Relaxed structures: Ga2Al5As7

Biaxial strain was applied to Ga2Al5As7 in the (100) plane. Positive strain is tensile. Indices refer to the conventional cell of the ordered crystal (C2). On the cubic axes of the simpler crystal in which Al and Ga aren't told apart, (100) is of the type {310}. The atoms and the rest of the lattice relaxed, so that the only stress is the imposed one.

Ga2Al5As7 (C2), relaxed in PBEsol (GPAW):
{"group": "C2", "cell": {"a": 12.716, "b": 5.686, "c": 8.992, "beta": 98.13}, "sites": [["Al", "2a", 0, 0.8575, 0], ["Al", "4c", 0.143, 0.8571, 0.4286], ["Al", "4c", 0.2143, 0.3574, 0.1429], ["As", "2b", 0, 0.1063, 0.5], ["As", "4c", 0.0718, 0.6081, 0.2141], ["As", "4c", 0.1431, 0.1069, 0.9291], ["As", "4c", 0.2146, 0.6078, 0.6428], ["Ga", "4c", 0.0713, 0.3574, 0.7143]]}

Ga2Al5As7 (C2), -3% biaxial strain in the (100) plane, relaxed in PBEsol (GPAW):
14
Lattice="-2.7556 -0.8355 6.4595 2.7546 -0.8307 6.46 0.0056 8.724 0.0556" pbc="T T T"
Al 0.41 5.253 2.803
As -0.985 7 3.74
Al 0.405 0.027 4.619
As 1.759 4.4 4.647
As -0.989 1.778 5.552
Al -2.344 6.141 5.579
As 1.764 -0.827 6.459
Al 0.409 3.53 6.486
Al -2.349 0.92 7.39
As -0.995 5.275 7.42
As 1.767 2.675 8.327
Ga 0.409 7.032 8.357
As -1.004 0.058 9.235
Ga 0.405 1.808 10.168

Ga2Al5As7 (C2), -1.5% biaxial strain in the (100) plane, relaxed in PBEsol (GPAW):
14
Lattice="-2.7983 -0.8666 6.3773 2.7971 -0.8617 6.3776 0.0057 8.8589 0.0318" pbc="T T T"
Al 0.41 5.327 2.752
As -0.995 7.098 3.674
Al 0.405 0.016 4.558
As 1.793 4.454 4.575
As -0.999 1.79 5.477
Al -2.388 6.22 5.49
As 1.797 -0.859 6.375
Al 0.408 3.567 6.392
Al -2.393 0.911 7.292
As -1.004 5.337 7.308
As 1.8 2.692 8.209
Ga 0.41 7.117 8.229
As -1.012 0.033 9.114
Ga 0.406 1.808 10.03

Ga2Al5As7 (C2), +1.5% biaxial strain in the (100) plane, relaxed in PBEsol (GPAW):
14
Lattice="-2.8838 -0.9417 6.2151 2.882 -0.9367 6.2151 0.0059 9.1287 -0.0369" pbc="T T T"
Al 0.408 1.822 0.877
Al 0.412 5.468 2.638
As -1.016 7.288 3.525
Al 0.406 -0.015 4.436
As 1.858 4.553 4.421
As -1.022 1.805 5.321
As 1.859 -0.935 6.209
Al 0.41 3.628 6.195
As -1.024 5.445 7.073
As 1.863 2.71 7.969
Ga 0.414 7.271 7.956
As -1.03 -0.036 8.873
Ga 0.41 1.787 9.751
Al 0.411 5.43 11.512

Ga2Al5As7 (C2), +3% biaxial strain in the (100) plane, relaxed in PBEsol (GPAW):
14
Lattice="-2.9266 -0.9844 6.1336 2.9245 -0.9794 6.1335 0.006 9.2636 -0.0805" pbc="T T T"
Al 0.41 1.844 0.856
Al 0.415 5.536 2.575
As -1.028 7.38 3.442
As 1.889 4.599 4.339
Al 0.409 -0.035 4.375
As -1.035 1.808 5.24
As 1.889 -0.979 6.126
Al 0.413 3.652 6.092
As -1.036 5.493 6.947
As 1.894 2.712 7.844
Ga 0.417 7.341 7.811
As -1.041 -0.078 8.75
Ga 0.413 1.768 9.607
Al 0.414 5.457 11.326

Ga2Al5As7 (C2), +3% biaxial strain in the (100) plane, other dimensions held, relaxed in PBEsol (GPAW):
14
Lattice="-2.9235 -0.9273 6.2977 2.9275 -0.9222 6.3005 0.006 9.2636 0.0037" pbc="T T T"
Al 0.412 1.854 0.899
Al 0.417 5.561 2.701
As -1.028 7.412 3.607
Al 0.412 0.004 4.499
As 1.89 4.641 4.505
As -1.032 1.855 5.404
As 1.892 -0.92 6.294
Al 0.417 3.709 6.3
As -1.034 5.558 7.197
As 1.896 2.787 8.095
Ga 0.422 7.415 8.102
As -1.039 0.004 8.998
Ga 0.419 1.857 9.898
Al 0.421 5.563 11.7
